Relaxed structures: IrO3

One point defect at a time was put into IrO3: O vacancy; Ir vacancy; O interstitial. The perfect cell has 32 atoms. Its lattice was held, and the atoms relaxed.

IrO3 (R-3c), relaxed in r2SCAN:
{"group": "R-3c", "cell": {"a": 4.807, "c": 12.755}, "sites": [["Ir", "6b", 0, 0, 0], ["O", "18e", 0, 0.3433, 0.25]]}

A neutral O vacancy in IrO3 (R-3c), 32-atom cell, relaxed in r2SCAN:
{"group": "C2", "cell": {"a": 10.154, "b": 9.614, "c": 6.992, "beta": 94.31}, "sites": [["Ir", "4c", 0.0002, 0.0009, 0.2505], ["Ir", "4c", 0.0039, 0.4945, 0.2394], ["Ir", "4c", 0.248, 0.7493, 0.7504], ["Ir", "4c", 0.2493, 0.2515, 0.7492], ["O", "2a", 0, 0.4089, 0], ["O", "2a", 0, 0.9235, 0], ["O", "2b", 0, 0.0795, 0.5], ["O", "4c", 0.0845, 0.8364, 0.6698], ["O", "4c", 0.0854, 0.3368, 0.6686], ["O", "4c", 0.0866, 0.664, 0.1756], ["O", "4c", 0.0871, 0.1652, 0.1728], ["O", "4c", 0.1592, 0.5854, 0.8209], ["O", "4c", 0.1639, 0.0874, 0.8287], ["O", "4c", 0.1641, 0.4167, 0.3292], ["O", "4c", 0.1645, 0.9152, 0.3276], ["O", "4c", 0.2474, 0.6721, 0.4995], ["O", "4c", 0.2499, 0.3293, 0.0007]]}

A neutral O vacancy in IrO3 (R-3c), 32-atom cell, relaxed in PBEsol:
{"group": "C2", "cell": {"a": 10.129, "b": 9.604, "c": 6.979, "beta": 94.2}, "sites": [["Ir", "4c", 0.0001, 0.001, 0.2504], ["Ir", "4c", 0.0031, 0.4942, 0.2419], ["Ir", "4c", 0.2483, 0.7496, 0.7498], ["Ir", "4c", 0.2498, 0.2512, 0.7491], ["O", "2a", 0, 0.4109, 0], ["O", "2a", 0, 0.9226, 0], ["O", "2b", 0, 0.0802, 0.5], ["O", "4c", 0.0846, 0.8365, 0.6687], ["O", "4c", 0.0852, 0.6643, 0.1787], ["O", "4c", 0.0854, 0.3362, 0.6676], ["O", "4c", 0.0865, 0.1656, 0.1719], ["O", "4c", 0.16, 0.585, 0.8191], ["O", "4c", 0.1643, 0.4168, 0.3298], ["O", "4c", 0.1645, 0.0869, 0.8295], ["O", "4c", 0.1647, 0.9156, 0.3285], ["O", "4c", 0.2485, 0.6714, 0.4995], ["O", "4c", 0.2494, 0.8294, 0.9994]]}

A neutral Ir vacancy in IrO3 (R-3c), 32-atom cell, relaxed in r2SCAN:
{"group": "R-3", "cell": {"a": 9.614, "c": 12.755}, "sites": [["Ir", "3a", 0, 0, 0], ["Ir", "9d", 0, 0.5, 0.5], ["Ir", "9e", 0, 0.5, 0], ["O", "18f", 0.0005, 0.6654, 0.5785], ["O", "18f", 0.0047, 0.1672, 0.9176], ["O", "18f", 0.0076, 0.8349, 0.7483], ["O", "18f", 0.0188, 0.8349, 0.4107]]}

A neutral Ir vacancy in IrO3 (R-3c), 32-atom cell, relaxed in PBEsol:
{"group": "R-3", "cell": {"a": 9.604, "c": 12.715}, "sites": [["Ir", "3a", 0, 0, 0], ["Ir", "9d", 0, 0.5, 0.5], ["Ir", "9e", 0, 0.5, 0], ["O", "18f", 0.0002, 0.6671, 0.9112], ["O", "18f", 0.0046, 0.1675, 0.9177], ["O", "18f", 0.0075, 0.8353, 0.7478], ["O", "18f", 0.0166, 0.8331, 0.4111]]}

A neutral O interstitial in IrO3 (R-3c), 32-atom cell, relaxed in r2SCAN:
33
Lattice="0 -5.5508 -4.2515 -4.8071 2.7754 -4.2515 4.8071 2.7754 -4.2515" pbc="T T T"
Ir 0.005 -0.005 -12.724
Ir 2.407 -1.386 -10.611
Ir -2.363 -1.323 -10.565
Ir 0.027 2.708 -10.567
O 0.829 -1.388 -9.569
O -1.525 -0.009 -9.547
O 0.829 1.37 -9.524
Ir 0.027 -2.726 -8.527
Ir -2.363 1.305 -8.528
Ir 2.407 1.368 -8.483
O -0.769 -1.355 -7.451
O -3.244 -2.8 -7.414
O 1.58 -2.813 -7.42
O 4.038 -1.438 -7.391
O -3.227 0.02 -7.422
O 1.563 0.007 -7.429
O -0.826 1.342 -7.396
O 1.657 2.766 -7.421
O -0.826 4.19 -7.447
Ir 0.005 -0.013 -6.37
O -1.638 -2.784 -5.295
O 0.861 -1.372 -5.343
O -1.556 -0.069 -5.278
O 3.236 -0.077 -5.258
O -4.065 1.358 -5.278
O 0.742 1.4 -5.313
O -1.571 2.834 -5.333
O 3.251 2.826 -5.313
O 0.861 -4.196 -5.248
O 0.333 -0.009 -3.17
O 1.643 -0.009 -3.17
O -0.913 1.579 -3.234
O -0.913 -1.597 -3.105

A neutral O interstitial in IrO3 (R-3c), 32-atom cell, relaxed in PBEsol:
33
Lattice="0 -5.545 -4.2385 -4.8021 2.7725 -4.2385 4.8021 2.7725 -4.2385" pbc="T T T"
Ir 0.006 -0.007 -12.686
Ir 2.402 -1.385 -10.578
Ir -2.361 -1.323 -10.536
Ir 0.027 2.705 -10.536
O 0.824 -1.378 -9.539
O -1.518 -0.009 -9.518
O 0.824 1.361 -9.496
Ir 0.026 -2.723 -8.499
Ir -2.361 1.305 -8.499
Ir 2.403 1.367 -8.457
O -3.236 -2.792 -7.39
O 1.581 -2.801 -7.396
O -0.773 -1.354 -7.427
O 4.029 -1.436 -7.369
O -3.221 0.01 -7.4
O 1.567 0.001 -7.406
O -0.823 1.347 -7.372
O 1.647 2.764 -7.398
O -0.823 4.18 -7.425
Ir 0.006 -0.011 -6.349
O -1.63 -2.781 -5.279
O 0.859 -1.375 -5.325
O -1.557 -0.064 -5.261
O -4.054 1.354 -5.261
O 0.748 1.4 -5.297
O -1.57 2.826 -5.316
O 3.246 2.819 -5.297
O 0.859 -4.188 -5.233
O 3.232 -0.071 -5.242
O 0.323 -0.009 -3.16
O 1.638 -0.009 -3.16
O -0.908 1.569 -3.225
O -0.908 -1.587 -3.095
